Crystal record: Ba5LiZn4 (P4/mmm)

This crystal was built from Ba5AgZn4 (P4/mmm) by replacing Ag by Li.

Method
r2SCAN: meta-GGA DFT (our DFT code), gave the structure
PBEsol: plane-wave DFT (our DFT code), relaxed for itself
PET-MAD-S 1.6: machine-learned potential, relaxed for itself
GAM: plane-wave DFT (VASP), relaxed for itself

Computing times, on virtual CPUs of a shared AMD EPYC server
Method | k-points | One run
r2SCAN (our DFT code) | 8×8×2 | 86 s on 1 CPU
PBEsol (our DFT code) | 8×8×2 | 36 s on 1 CPU
GAM (VASP) | 8×8×2 | not given
PET-MAD-S 1.6 | n/a | under 1 s on 1 CPU
One run is the wall time to compute the 10-atom cell from scratch, at fixed geometry with those k-points, plus any analysis of its bands, orbitals and charges, which differs between methods.

GAM is a nonseparable gradient functional of the Minnesota family, made for molecules, including those with transition metals. The density of states is a broadened average over interpolated bands, and can be 20% or more from the value at the Fermi level itself.

Structure
The crystal is tetragonal (P4/mmm). Its primitive cell in POSCAR format:
Ba5LiZn4
1.0
4.0939 0 0
0 4.0939 0
0 0 21.3197
Zn Li Ba
4 1 5
Direct
0.5 0.5 0.0954
0.5 0.5 0.9046
0.5 0.5 0.2903
0.5 0.5 0.7097
0.5 0.5 0.5
0 0 0
0 0 0.1922
0 0 0.8078
0 0 0.3794
0 0 0.6206

Properties
Property | Method and value
Formation energy (eV/atom) | r2SCAN gives −0.128, PBEsol gives −0.103, PET-MAD-S 1.6 gives −0.162, GAM gives 0.003
Volume per atom (Å³) | r2SCAN gives 35.73, PBEsol gives 33.30, PET-MAD-S 1.6 gives 35.15, GAM gives 38.74
Bulk modulus (GPa) | r2SCAN gives 18, PBEsol gives 20, PET-MAD-S 1.6 gives 20
Density of states at E_F (states/eV per atom) | r2SCAN gives 0.88, PBEsol gives 0.90, GAM gives 0.97
Shear modulus (GPa) | r2SCAN gives 12, PBEsol gives 14, PET-MAD-S 1.6 gives 12
Debye temperature from elasticity (K) | r2SCAN gives 166, PBEsol gives 173, PET-MAD-S 1.6 gives 164

It has no band gap in r2SCAN.

Stability
At 0 K, PBEsol finds no imaginary vibration at the zone centre.